Monoclinic ZrPbGeSiO8 from first principles

ZrPbGeSiO8 was modelled from SnGe2SiO8 (P2; itself made from GeO2 by substitution) by replacing 50% of the Ge by Pb in an ordered pattern, then replacing Sn by Zr.

Method
PBEsol: plane-wave DFT (GPAW), gave the structure
HSEsol: hybrid DFT (VASP), at the PBEsol geometry
MACE-MPA-0: machine-learned potential, relaxed for itself

Computing times, on virtual CPUs of a shared server
Method | k-points | One run
PBEsol (GPAW) | 6×5×5 | 2.9 min on 4 CPUs
mBJ (VASP) | 6×5×5 | not given
HSEsol (VASP) | 3×3×3 | not given
MACE-MPA-0 | n/a | under 1 s on 1 CPU
One run is the wall time to compute the 12-atom cell from scratch, at fixed geometry with those k-points, plus any analysis of its bands, orbitals and charges, which differs between methods.

Spin-orbit coupling is left out of the properties listed below, though the crystal holds Pb.

Structure
The crystal is monoclinic (P2). Its primitive cell in extended XYZ format, in Å:
12
Lattice="4.5327 0 0.0322 0 5.6098 0 0.0362 0 5.0312" pbc="T T T"
O 3.363 0.748 4.176
O 1.192 2.111 3.488
O 3.377 2.111 1.575
O 1.206 0.748 0.887
O 3.552 5.106 1.837
O 1.327 3.226 0.804
O 3.242 3.226 4.259
O 1.017 5.106 3.227
Si 2.266 1.883 0.016
Pb 0 4.72 0
Ge 0.018 0.996 2.516
Zr 2.284 3.679 2.532

Stability
At 0 K, MACE-MPA-0 finds no imaginary vibration in a supercell of 48 atoms.

Properties
Property | Method and value
Band gap (eV) | PBEsol gives 1.65, HSEsol gives 3.18
Formation energy (eV/atom) | PBEsol gives −2.082, MACE-MPA-0 gives −2.099
Volume per atom (Å³) | PBEsol gives 10.66, MACE-MPA-0 gives 11.11
Bulk modulus (GPa) | MACE-MPA-0 gives 175
Harmonic-mean electron mass (m_e) | PBEsol gives 0.355
Harmonic-mean hole mass (m_e) | PBEsol gives 1.30

In PBEsol the gap is direct; the valence edge is mainly O p; the conduction edge is mainly Pb s, O p and O s. mBJ in the program VASP disagrees on the harmonic-mean electron mass, giving 0.491 m_e.